Relaxed structures: MnCl4

One point defect at a time was put into MnCl4: Mn vacancy; Cl interstitial. The perfect cell has 30 atoms. Its lattice was held, and the atoms relaxed.

MnCl4 (C2/c), spin-polarized, relaxed in r2SCAN+rVV10:
{"group": "C2/c", "cell": {"a": 11.272, "b": 6.9, "c": 5.836, "beta": 90.37}, "sites": [["Cl", "8f", 0.1133, 0.1131, 0.9284], ["Cl", "8f", 0.1197, 0.353, 0.3908], ["Mn", "4e", 0, 0.1408, 0.25]]}

MnCl4 (C2/c), spin-polarized, relaxed in rVV10:
{"group": "C2/c", "cell": {"a": 11.217, "b": 6.894, "c": 5.886, "beta": 90.31}, "sites": [["Cl", "8f", 0.115, 0.1141, 0.9277], ["Cl", "8f", 0.1218, 0.3574, 0.3914], ["Mn", "4e", 0, 0.1447, 0.25]]}

A neutral Mn vacancy in MnCl4 (C2/c), 30-atom cell, spin-polarized, relaxed in r2SCAN+rVV10:
29
Lattice="5.5902 3.45 5.8438 -5.6817 3.45 5.8277 -0.0457 -6.9001 5.8358" pbc="T T T"
Cl -1.25 0.89 3.331
Mn -0.025 -0.91 4.342
Cl 1.167 -2.547 5.064
Cl 1.309 0.595 5.303
Cl -1.321 -0.713 6.126
Cl 4.257 2.711 6.25
Cl -1.438 -4.435 6.437
Mn -0.079 -5.899 7.258
Cl 0.127 2.989 7.251
Cl 1.29 -4.448 8.034
Cl -4.469 -1.017 8.043
Cl 1.732 2.307 8.234
Cl -4.47 2.661 8.205
Cl 1.228 -1.041 8.536
Cl 4.215 -2.683 9.182
Cl -1.44 0.66 9.155
Cl 4.011 1.129 9.347
Cl -1.587 -2.482 9.377
Cl -1.567 4.471 9.489
Mn -0.291 -0.927 10.118
Mn -0.145 5.947 10.213
Cl 1.194 -2.5 10.916
Cl 1.204 4.474 11.023
Cl -4.501 -2.663 11.181
Cl 1.052 0.744 11.238
Cl -1.469 -0.842 12.109
Cl -1.602 2.378 12.295
Mn -0.218 0.943 13.101
Cl 1.082 -0.793 14.16

A neutral Mn vacancy in MnCl4 (C2/c), 30-atom cell, spin-polarized, relaxed in rVV10:
29
Lattice="5.5652 3.447 5.8965 -5.6513 3.447 5.8755 -0.043 -6.8939 5.886" pbc="T T T"
Cl -1.279 0.921 3.356
Mn -0.051 -0.841 4.471
Cl 1.15 -2.514 5.156
Cl 1.333 0.673 5.305
Cl -1.424 -0.68 6.173
Cl 4.235 2.731 6.271
Cl -1.434 -4.376 6.481
Mn -0.063 -5.848 7.319
Cl 0.159 2.821 7.463
Cl 1.312 -4.389 8.124
Cl -4.416 -0.975 8.081
Cl -4.45 2.686 8.291
Cl 1.078 -1.037 8.447
Cl 1.922 2.151 8.399
Cl 4.193 -2.658 9.244
Cl -1.529 0.631 9.294
Cl 4.033 1.081 9.365
Cl -1.638 -2.568 9.493
Cl -1.504 4.44 9.516
Mn -0.306 -1.001 10.18
Mn -0.108 5.933 10.273
Cl 1.166 -2.508 11.08
Cl 1.263 4.476 11.122
Cl -4.438 -2.626 11.278
Cl 1.062 0.742 11.293
Cl -1.464 -0.857 12.234
Cl -1.612 2.401 12.361
Mn -0.206 0.974 13.181
Cl 1.132 -0.782 14.262

A neutral Cl interstitial in MnCl4 (C2/c), 30-atom cell, spin-polarized, relaxed in r2SCAN+rVV10:
31
Lattice="5.5902 3.45 5.8438 -5.6817 3.45 5.8277 -0.0457 -6.9001 5.8358" pbc="T T T"
Cl 1.138 -0.83 2.523
Cl -1.441 0.66 3.354
Mn -0.083 -1.03 4.422
Cl 1.316 -2.453 5.235
Cl -4.019 1.144 5.261
Cl 1.204 0.724 5.423
Cl 4.376 2.687 6.23
Cl -1.324 -0.815 6.323
Cl -1.446 -4.495 6.43
Cl -1.301 2.446 6.518
Mn -0.173 -5.967 7.334
Mn -0.007 0.935 7.322
Cl -4.176 -0.84 8.079
Cl 1.436 2.347 8.079
Cl 0.865 -4.269 8.347
Cl 1.237 -0.826 8.353
Cl -2.683 5.064 8.873
Cl -1.277 0.811 9.221
Cl -0.852 4.152 9.378
Cl 4.202 0.914 9.47
Cl -1.451 -2.345 9.552
Mn -0.006 -0.915 10.27
Cl 1.335 -2.397 11.067
Cl 1.304 0.88 11.206
Cl -4.253 -2.447 11.559
Cl -1.189 -0.685 12.188
Cl -1.325 2.492 12.373
Mn 0.122 1.082 13.146
Cl 1.506 -0.575 14.107
Cl -1.07 0.878 15.086
Mn 0.261 -0.775 16.083

A neutral Cl interstitial in MnCl4 (C2/c), 30-atom cell, spin-polarized, relaxed in rVV10:
31
Lattice="5.5652 3.447 5.8965 -5.6513 3.447 5.8755 -0.043 -6.8939 5.886" pbc="T T T"
Cl 1.139 -0.836 2.538
Cl -1.447 0.699 3.401
Mn -0.071 -1.053 4.47
Cl 1.351 -2.478 5.28
Cl -3.95 1.092 5.344
Cl 1.226 0.734 5.474
Cl -1.444 -4.466 6.442
Cl -1.322 -0.823 6.388
Cl 4.259 2.676 6.352
Cl -1.302 2.494 6.587
Mn -0.225 -5.983 7.38
Mn 0.002 0.967 7.393
Cl -4.132 -0.808 8.154
Cl 1.453 2.379 8.169
Cl 0.886 -4.227 8.333
Cl 1.262 -0.823 8.426
Cl -2.7 5.108 8.935
Cl -1.297 0.822 9.297
Cl -0.807 4.166 9.537
Cl -1.455 -2.379 9.614
Cl 4.166 0.895 9.558
Mn -0.006 -0.936 10.356
Cl 1.354 -2.42 11.163
Cl 1.301 0.907 11.283
Cl -4.235 -2.526 11.606
Cl -1.208 -0.691 12.281
Cl -1.359 2.515 12.507
Mn 0.13 1.102 13.26
Cl 1.542 -0.578 14.165
Cl -1.047 0.855 15.234
Mn 0.316 -0.829 16.233
